Relaxed structures: Na4CuPdF8

One point defect at a time was put into Na4CuPdF8: F vacancy (site 3 of 4); Na vacancy (7-fold site). The perfect cell has 28 atoms. Its lattice was held, and the atoms relaxed.

Na4CuPdF8 (P-1), spin-polarized, relaxed in PBEsol:
{"group": "P-1", "cell": {"a": 3.328, "b": 5.804, "c": 9.316, "alpha": 87.51, "beta": 87.61, "gamma": 86.19}, "sites": [["Cu", "1g", 0, 0.5, 0.5], ["F", "2i", 0.033, 0.3905, 0.3111], ["F", "2i", 0.0532, 0.8994, 0.2041], ["F", "2i", 0.3043, 0.7118, 0.9516], ["F", "2i", 0.4083, 0.2631, 0.5499], ["Na", "2i", 0.449, 0.3996, 0.818], ["Na", "2i", 0.4611, 0.8991, 0.6772], ["Pd", "1a", 0, 0, 0]]}

A neutral F vacancy (site 3 of 4) in Na4CuPdF8 (P-1), 28-atom cell, spin-polarized, relaxed in PBEsol:
27
Lattice="-5.5824 -3.3201 0.0003 -0.4422 6.641 -0.0039 -0.4026 0.3573 -9.3001" pbc="T T T"
Pd -0.918 6.858 -9.302
F -4.751 1.617 -8.802
Na -2.713 1.528 -7.84
F -1.149 3.416 -7.46
Na -2.858 5.13 -7.398
F -0.858 0.106 -7.281
F -3.843 0.129 -6.401
Na -5.525 1.797 -6.371
F -4.053 3.528 -6.44
Na -5.446 -1.538 -6.174
F -2.013 4.866 -5.16
F -1.849 1.594 -5.069
Cu -3.275 3.489 -4.696
Cu -3.095 0.192 -4.646
F -4.534 2.101 -4.231
F -4.344 -1.19 -4.147
Na -0.967 5.237 -3.122
F -2.325 0.187 -2.904
Na -0.795 1.871 -2.936
F -2.555 3.551 -2.924
F -5.259 0.278 -1.905
F -5.448 3.515 -1.929
Na -3.432 -1.442 -1.83
Na -3.641 1.886 -1.784
F -1.711 2.218 -0.57
F -2.242 -0.82 -0.05
Pd -5.801 0.041 -0.028
